Relaxed structures: SiO2

In SiO2, every Si atom was replaced by V, Ge or Sn. Each began in the structure of SiO2, and the atoms and the lattice relaxed within its symmetry.

VO2 (I4/mmm), spin-polarized, relaxed in r2SCAN (VASP):
{"group": "I4/mmm", "cell": {"a": 9.85, "c": 5.794}, "sites": [["O", "8f", 0.25, 0.25, 0.25], ["O", "8i", 0, 0.2063, 0], ["V", "8h", 0.1774, 0.1774, 0]]}

GeO2 (I4/mmm), unstable to distortion according to a learned potential, relaxed in r2SCAN (VASP):
{"group": "I4/mmm", "cell": {"a": 9.549, "c": 5.605}, "sites": [["Ge", "8h", 0.1767, 0.1767, 0], ["O", "8f", 0.25, 0.25, 0.25], ["O", "8i", 0, 0.2155, 0]]}

SnO2 (I4/mmm), unstable to distortion according to a learned potential, relaxed in r2SCAN (VASP):
{"group": "I4/mmm", "cell": {"a": 10.649, "c": 6.248}, "sites": [["O", "8f", 0.25, 0.25, 0.25], ["O", "8i", 0, 0.2147, 0], ["Sn", "8h", 0.1767, 0.1767, 0]]}
